Relaxed structures: Be2STe

Biaxial strain was applied to Be2STe in the (001) plane. Positive strain is tensile. Indices refer to the conventional cell of the ordered crystal (I-42d). The atoms and the rest of the lattice relaxed, so that the only stress is the imposed one.

Be2STe (I-42d), relaxed in GAM (VASP):
{"group": "I-42d", "cell": {"a": 5.327, "c": 10.63}, "sites": [["Be", "8d", 0.2033, 0.75, 0.625], ["S", "4b", 0, 0, 0.5], ["Te", "4a", 0, 0, 0]]}

Be2STe (I-42d), +1.2% biaxial strain in the (001) plane, relaxed in r2SCAN (our DFT code):
{"group": "I-42d", "cell": {"a": 5.329, "c": 10.394}, "sites": [["Be", "8d", 0.2039, 0.75, 0.625], ["S", "4b", 0, 0, 0.5], ["Te", "4a", 0, 0, 0]]}

Be2STe (I-42d), +1.2% biaxial strain in the (001) plane, relaxed in PBEsol (our DFT code):
{"group": "I-42d", "cell": {"a": 5.286, "c": 10.295}, "sites": [["Be", "8d", 0.2029, 0.75, 0.625], ["S", "4b", 0, 0, 0.5], ["Te", "4a", 0, 0, 0]]}

Be2STe (I-42d), +1.2% biaxial strain in the (001) plane, relaxed in GAM (VASP):
{"group": "I-42d", "cell": {"a": 5.391, "c": 10.537}, "sites": [["Be", "8d", 0.2037, 0.75, 0.625], ["S", "4b", 0, 0, 0.5], ["Te", "4a", 0, 0, 0]]}

Be2STe (I-42d), +2.4% biaxial strain in the (001) plane, relaxed in r2SCAN (our DFT code):
{"group": "I-42d", "cell": {"a": 5.392, "c": 10.293}, "sites": [["Be", "8d", 0.2043, 0.75, 0.625], ["S", "4b", 0, 0, 0.5], ["Te", "4a", 0, 0, 0]]}

Be2STe (I-42d), +2.4% biaxial strain in the (001) plane, relaxed in PBEsol (our DFT code):
{"group": "I-42d", "cell": {"a": 5.348, "c": 10.188}, "sites": [["Be", "8d", 0.2033, 0.75, 0.625], ["S", "4b", 0, 0, 0.5], ["Te", "4a", 0, 0, 0]]}

Be2STe (I-42d), +2.4% biaxial strain in the (001) plane, relaxed in GAM (VASP):
{"group": "I-42d", "cell": {"a": 5.455, "c": 10.442}, "sites": [["Be", "8d", 0.204, 0.75, 0.625], ["S", "4b", 0, 0, 0.5], ["Te", "4a", 0, 0, 0]]}

Be2STe (I-42d), +3.6% biaxial strain in the (001) plane, relaxed in r2SCAN (our DFT code):
{"group": "I-42d", "cell": {"a": 5.456, "c": 10.189}, "sites": [["Be", "8d", 0.2046, 0.75, 0.625], ["S", "4b", 0, 0, 0.5], ["Te", "4a", 0, 0, 0]]}

Be2STe (I-42d), +3.6% biaxial strain in the (001) plane, relaxed in PBEsol (our DFT code):
{"group": "I-42d", "cell": {"a": 5.411, "c": 10.076}, "sites": [["Be", "8d", 0.2036, 0.75, 0.625], ["S", "4b", 0, 0, 0.5], ["Te", "4a", 0, 0, 0]]}

Be2STe (I-42d), +3.6% biaxial strain in the (001) plane, relaxed in GAM (VASP):
{"group": "I-42d", "cell": {"a": 5.519, "c": 10.344}, "sites": [["Be", "8d", 0.2042, 0.75, 0.625], ["S", "4b", 0, 0, 0.5], ["Te", "4a", 0, 0, 0]]}

Be2STe (I-42d), +3.6% biaxial strain in the (001) plane, other dimensions held, relaxed in r2SCAN (our DFT code):
{"group": "I-42d", "cell": {"a": 5.456, "c": 10.493}, "sites": [["Be", "8d", 0.2051, 0.75, 0.625], ["S", "4b", 0, 0, 0.5], ["Te", "4a", 0, 0, 0]]}

Be2STe (I-42d), +3.6% biaxial strain in the (001) plane, other dimensions held, relaxed in PBEsol (our DFT code):
{"group": "I-42d", "cell": {"a": 5.411, "c": 10.4}, "sites": [["Be", "8d", 0.204, 0.75, 0.625], ["S", "4b", 0, 0, 0.5], ["Te", "4a", 0, 0, 0]]}

Be2STe (I-42d), +3.6% biaxial strain in the (001) plane, other dimensions held, relaxed in GAM (VASP):
{"group": "I-42d", "cell": {"a": 5.519, "c": 10.63}, "sites": [["Be", "8d", 0.2046, 0.75, 0.625], ["S", "4b", 0, 0, 0.5], ["Te", "4a", 0, 0, 0]]}
